Relaxed structures: LiLa2FeO6

In LiLa2FeO6, one La atom in 8 was replaced by Ca, Sc or Hf. All runs used one cell of 40 atoms, in which the atoms and the lattice relaxed.

Ca substituting for La in LiLa2FeO6 (R-3), 1 in 8, spin-polarized, not the ground state, relaxed in r2SCAN:
{"group": "R3", "cell": {"a": 10.884, "c": 13.028}, "sites": [["Ca", "3a", 0, 0, 0.7475], ["Fe", "3a", 0, 0, 0.5015], ["Fe", "9b", 0.003, 0.5016, 0.4995], ["La", "3a", 0, 0, 0.2495], ["La", "9b", 0.0001, 0.4996, 0.2496], ["La", "9b", 0.0002, 0.5004, 0.7504], ["Li", "3a", 0, 0, 0.9971], ["Li", "9b", 0.1681, 0.8316, 0.334], ["O", "9b", 0.0078, 0.2796, 0.7538], ["O", "9b", 0.0104, 0.7819, 0.7533], ["O", "9b", 0.0553, 0.8974, 0.4193], ["O", "9b", 0.0635, 0.6754, 0.9134], ["O", "9b", 0.0644, 0.1777, 0.9159], ["O", "9b", 0.1114, 0.4364, 0.9136], ["O", "9b", 0.1583, 0.056, 0.5793], ["O", "9b", 0.1764, 0.1115, 0.0861]]}

Ca substituting for La in LiLa2FeO6 (R-3), 1 in 8, spin-polarized, not the ground state, relaxed in PBEsol:
{"group": "R3", "cell": {"a": 10.824, "c": 12.892}, "sites": [["Ca", "3a", 0, 0, 0.7474], ["Fe", "3a", 0, 0, 0.5013], ["Fe", "9b", 0.0029, 0.5016, 0.4996], ["La", "3a", 0, 0, 0.2493], ["La", "9b", 0.0003, 0.4995, 0.2496], ["La", "9b", 0.1663, 0.8329, 0.0837], ["Li", "3a", 0, 0, 0.9975], ["Li", "9b", 0.1678, 0.8317, 0.3339], ["O", "9b", 0.0074, 0.2806, 0.7532], ["O", "9b", 0.0098, 0.7831, 0.7529], ["O", "9b", 0.0546, 0.8963, 0.4186], ["O", "9b", 0.0621, 0.6751, 0.914], ["O", "9b", 0.0628, 0.1777, 0.9169], ["O", "9b", 0.1123, 0.4379, 0.9139], ["O", "9b", 0.1591, 0.0554, 0.5794], ["O", "9b", 0.1759, 0.1126, 0.0858]]}

Ca substituting for La in LiLa2FeO6 (R-3), 1 in 8, spin-polarized, not the ground state, relaxed in r2SCAN+rVV10:
{"group": "R3", "cell": {"a": 10.829, "c": 12.985}, "sites": [["Ca", "3a", 0, 0, 0.7485], ["Fe", "3a", 0, 0, 0.5016], ["Fe", "9b", 0.003, 0.5014, 0.4995], ["La", "3a", 0, 0, 0.2494], ["La", "9b", 0, 0.5004, 0.7504], ["La", "9b", 0.0002, 0.4997, 0.2496], ["Li", "3a", 0, 0, 0.9973], ["Li", "9b", 0.1679, 0.8317, 0.3341], ["O", "9b", 0.0074, 0.2778, 0.7533], ["O", "9b", 0.0095, 0.7797, 0.7531], ["O", "9b", 0.0577, 0.8991, 0.4192], ["O", "9b", 0.0651, 0.6749, 0.9136], ["O", "9b", 0.0655, 0.1767, 0.9157], ["O", "9b", 0.1092, 0.4349, 0.9137], ["O", "9b", 0.159, 0.0582, 0.5795], ["O", "9b", 0.1755, 0.1095, 0.086]]}

Sc substituting for La in LiLa2FeO6 (R-3), 1 in 8, spin-polarized, not the ground state, relaxed in r2SCAN:
{"group": "R3", "cell": {"a": 10.892, "c": 13.072}, "sites": [["Fe", "3a", 0, 0, 0.497], ["Fe", "9b", 0.007, 0.501, 0.5006], ["La", "3a", 0, 0, 0.2489], ["La", "9b", 0.0033, 0.4994, 0.7522], ["La", "9b", 0.1709, 0.829, 0.5821], ["Li", "3a", 0, 0, 0.9952], ["Li", "9b", 0.1689, 0.8302, 0.3339], ["O", "9b", 0.0012, 0.2796, 0.7603], ["O", "9b", 0.0144, 0.8119, 0.7513], ["O", "9b", 0.0487, 0.8917, 0.4195], ["O", "9b", 0.0558, 0.6718, 0.9069], ["O", "9b", 0.0688, 0.1834, 0.9246], ["O", "9b", 0.1165, 0.4392, 0.9155], ["O", "9b", 0.1512, 0.0443, 0.5843], ["O", "9b", 0.1838, 0.1154, 0.0846], ["Sc", "3a", 0, 0, 0.7113]]}

Sc substituting for La in LiLa2FeO6 (R-3), 1 in 8, spin-polarized, not the ground state, relaxed in PBEsol:
{"group": "R3", "cell": {"a": 10.822, "c": 12.956}, "sites": [["Fe", "3a", 0, 0, 0.4963], ["Fe", "9b", 0.0067, 0.5011, 0.5007], ["La", "3a", 0, 0, 0.2491], ["La", "9b", 0.0033, 0.4992, 0.7526], ["La", "9b", 0.1713, 0.3428, 0.582], ["Li", "3a", 0, 0, 0.9966], ["Li", "9b", 0.1685, 0.8299, 0.3337], ["O", "9b", 0.0003, 0.2793, 0.7605], ["O", "9b", 0.0143, 0.8124, 0.7507], ["O", "9b", 0.0478, 0.8902, 0.4184], ["O", "9b", 0.0546, 0.6705, 0.9067], ["O", "9b", 0.0694, 0.1832, 0.9256], ["O", "9b", 0.1167, 0.4396, 0.9164], ["O", "9b", 0.1519, 0.0431, 0.5839], ["O", "9b", 0.1828, 0.1148, 0.0846], ["Sc", "3a", 0, 0, 0.7108]]}

Sc substituting for La in LiLa2FeO6 (R-3), 1 in 8, spin-polarized, not the ground state, relaxed in r2SCAN+rVV10:
{"group": "R3", "cell": {"a": 10.837, "c": 13.021}, "sites": [["Fe", "3a", 0, 0, 0.4973], ["Fe", "9b", 0.0069, 0.5011, 0.5006], ["La", "3a", 0, 0, 0.2487], ["La", "9b", 0.0029, 0.4993, 0.7522], ["La", "9b", 0.1709, 0.3417, 0.582], ["Li", "3a", 0, 0, 0.996], ["Li", "9b", 0.1685, 0.8301, 0.3339], ["O", "9b", 0.0013, 0.2784, 0.7595], ["O", "9b", 0.0133, 0.8097, 0.7512], ["O", "9b", 0.0506, 0.8927, 0.4194], ["O", "9b", 0.0569, 0.6714, 0.9074], ["O", "9b", 0.0693, 0.1821, 0.924], ["O", "9b", 0.1146, 0.438, 0.9155], ["O", "9b", 0.1519, 0.0459, 0.5846], ["O", "9b", 0.1826, 0.1141, 0.0847], ["Sc", "3a", 0, 0, 0.7129]]}

Hf substituting for La in LiLa2FeO6 (R-3), 1 in 8, spin-polarized, not the ground state, relaxed in r2SCAN:
{"group": "R3", "cell": {"a": 10.91, "c": 13.098}, "sites": [["Fe", "3a", 0, 0, 0.495], ["Fe", "9b", 0.0062, 0.4991, 0.5018], ["Hf", "3a", 0, 0, 0.7073], ["La", "3a", 0, 0, 0.2542], ["La", "9b", 0.0023, 0.4995, 0.753], ["La", "9b", 0.1711, 0.3428, 0.5811], ["Li", "3a", 0, 0, 0.9969], ["Li", "9b", 0.1683, 0.8311, 0.334], ["O", "9b", 0.0004, 0.2801, 0.7617], ["O", "9b", 0.0141, 0.8203, 0.7506], ["O", "9b", 0.0478, 0.8883, 0.4179], ["O", "9b", 0.0539, 0.6718, 0.9051], ["O", "9b", 0.0691, 0.1838, 0.9253], ["O", "9b", 0.1177, 0.4391, 0.9158], ["O", "9b", 0.1518, 0.0426, 0.5853], ["O", "9b", 0.1871, 0.1179, 0.0841]]}

Hf substituting for La in LiLa2FeO6 (R-3), 1 in 8, spin-polarized, not the ground state, relaxed in PBEsol:
{"group": "R3", "cell": {"a": 10.832, "c": 12.979}, "sites": [["Fe", "3a", 0, 0, 0.4939], ["Fe", "9b", 0.0058, 0.4993, 0.5019], ["Hf", "3a", 0, 0, 0.7104], ["La", "3a", 0, 0, 0.2498], ["La", "9b", 0.0037, 0.4992, 0.7526], ["La", "9b", 0.1721, 0.3445, 0.5818], ["Li", "3a", 0, 0, 0.9976], ["Li", "9b", 0.1679, 0.8306, 0.3335], ["O", "9b", 0.0132, 0.8185, 0.7501], ["O", "9b", 0.047, 0.8888, 0.4176], ["O", "9b", 0.0532, 0.6703, 0.9058], ["O", "9b", 0.0538, 0.3869, 0.4277], ["O", "9b", 0.0692, 0.1825, 0.9257], ["O", "9b", 0.1175, 0.4399, 0.9167], ["O", "9b", 0.1506, 0.0412, 0.585], ["O", "9b", 0.1844, 0.1161, 0.0843]]}

Hf substituting for La in LiLa2FeO6 (R-3), 1 in 8, spin-polarized, not the ground state, relaxed in r2SCAN+rVV10:
{"group": "R3", "cell": {"a": 10.859, "c": 13.035}, "sites": [["Fe", "3a", 0, 0, 0.4953], ["Fe", "9b", 0.0062, 0.4994, 0.5017], ["Hf", "3a", 0, 0, 0.709], ["La", "3a", 0, 0, 0.2526], ["La", "9b", 0.0015, 0.4991, 0.7527], ["La", "9b", 0.1707, 0.3423, 0.5814], ["Li", "3a", 0, 0, 0.9974], ["Li", "9b", 0.1678, 0.8307, 0.334], ["O", "9b", 0.0011, 0.2793, 0.7603], ["O", "9b", 0.0132, 0.8179, 0.7503], ["O", "9b", 0.0499, 0.8897, 0.418], ["O", "9b", 0.0548, 0.6716, 0.9062], ["O", "9b", 0.0691, 0.1824, 0.9246], ["O", "9b", 0.1159, 0.438, 0.9159], ["O", "9b", 0.1522, 0.0443, 0.5856], ["O", "9b", 0.1853, 0.1167, 0.0846]]}
